Relaxed structures: MgGa2SnO6

In MgGa2SnO6, every Sn atom was replaced by Si, Ge or Hf. Each began in the structure of MgGa2SnO6, and the atoms and the lattice relaxed within its symmetry.

MgGa2SnO6 (R3), relaxed in r2SCAN+D3(BJ) (our DFT code):
{"group": "R3", "cell": {"a": 5.106, "c": 13.703}, "sites": [["Ga", "3a", 0, 0, 0.2128], ["Ga", "3a", 0, 0, 0.7104], ["Mg", "3a", 0, 0, 0.9999], ["O", "9b", 0.0384, 0.3555, 0.7734], ["O", "9b", 0.0423, 0.6853, 0.2729], ["Sn", "3a", 0, 0, 0.5013]]}

MgGa2SnO6 (R3), relaxed in WC (SIESTA):
{"group": "R3", "cell": {"a": 5.186, "c": 13.784}, "sites": [["Ga", "3a", 0, 0, 0.2887], ["Ga", "3a", 0, 0, 0.7854], ["Mg", "3a", 0, 0, 0.0021], ["O", "9b", 0.018, 0.308, 0.8935], ["O", "9b", 0.0194, 0.7109, 0.3932], ["Sn", "3a", 0, 0, 0.5006]]}

MgGa2SiO6 (R3), relaxed in r2SCAN+D3(BJ) (our DFT code):
{"group": "R3", "cell": {"a": 4.877, "c": 13.233}, "sites": [["Ga", "3a", 0, 0, 0.2101], ["Ga", "3a", 0, 0, 0.7164], ["Mg", "3a", 0, 0, 0], ["O", "9b", 0.0313, 0.341, 0.1092], ["O", "9b", 0.0493, 0.6705, 0.2659], ["Si", "3a", 0, 0, 0.5113]]}

MgGa2SiO6 (R3), relaxed in WC (SIESTA):
{"group": "R3", "cell": {"a": 4.942, "c": 13.303}, "sites": [["Ga", "3a", 0, 0, 0.2809], ["Ga", "3a", 0, 0, 0.788], ["Mg", "3a", 0, 0, 0.0011], ["O", "9b", 0.0028, 0.7169, 0.401], ["O", "9b", 0.0071, 0.3671, 0.225], ["Si", "3a", 0, 0, 0.489]]}

MgGa2GeO6 (R3), relaxed in r2SCAN+D3(BJ) (our DFT code):
{"group": "R3", "cell": {"a": 4.963, "c": 13.443}, "sites": [["Ga", "3a", 0, 0, 0.2106], ["Ga", "3a", 0, 0, 0.7134], ["Ge", "3a", 0, 0, 0.508], ["Mg", "3a", 0, 0, 0.9996], ["O", "9b", 0.0099, 0.3571, 0.7748], ["O", "9b", 0.0459, 0.6768, 0.2691]]}

MgGa2GeO6 (R3), relaxed in WC (SIESTA):
{"group": "R3", "cell": {"a": 5.041, "c": 13.534}, "sites": [["Ga", "3a", 0, 0, 0.2849], ["Ga", "3a", 0, 0, 0.7879], ["Ge", "3a", 0, 0, 0.493], ["Mg", "3a", 0, 0, 0.0024], ["O", "9b", 0.0111, 0.7143, 0.3971], ["O", "9b", 0.0271, 0.3474, 0.5591]]}

MgGa2HfO6 (R3), relaxed in r2SCAN+D3(BJ) (our DFT code):
{"group": "R3", "cell": {"a": 5.122, "c": 13.721}, "sites": [["Ga", "3a", 0, 0, 0.2915], ["Ga", "3a", 0, 0, 0.7855], ["Hf", "3a", 0, 0, 0.503], ["Mg", "3a", 0, 0, 0.9993], ["O", "9b", 0.0197, 0.3747, 0.5594], ["O", "9b", 0.0201, 0.7105, 0.3931]]}

MgGa2HfO6 (R3), relaxed in WC (SIESTA):
{"group": "R3", "cell": {"a": 5.173, "c": 13.791}, "sites": [["Ga", "3a", 0, 0, 0.2896], ["Ga", "3a", 0, 0, 0.7835], ["Hf", "3a", 0, 0, 0.5028], ["Mg", "3a", 0, 0, 0.0001], ["O", "9b", 0.0165, 0.3115, 0.893], ["O", "9b", 0.0178, 0.7123, 0.3939]]}

MgGa2GeO6 (R3), held on the lattice of MgGa2SnO6, relaxed in r2SCAN+D3(BJ) (our DFT code):
{"group": "R3", "cell": {"a": 5.106, "c": 13.703}, "sites": [["Ga", "3a", 0, 0, 0.2854], ["Ga", "3a", 0, 0, 0.7892], ["Ge", "3a", 0, 0, 0.4914], ["Mg", "3a", 0, 0, 0.0021], ["O", "9b", 0.0142, 0.7173, 0.3983], ["O", "9b", 0.0215, 0.3415, 0.5579]]}

MgGa2GeO6 (R3), held on the lattice of MgGa2SnO6, relaxed in WC (SIESTA):
{"group": "R3", "cell": {"a": 5.186, "c": 13.785}, "sites": [["Ga", "3a", 0, 0, 0.284], ["Ga", "3a", 0, 0, 0.788], ["Ge", "3a", 0, 0, 0.4923], ["Mg", "3a", 0, 0, 0.004], ["O", "9b", 0.0151, 0.7187, 0.3977], ["O", "9b", 0.0249, 0.346, 0.5584]]}
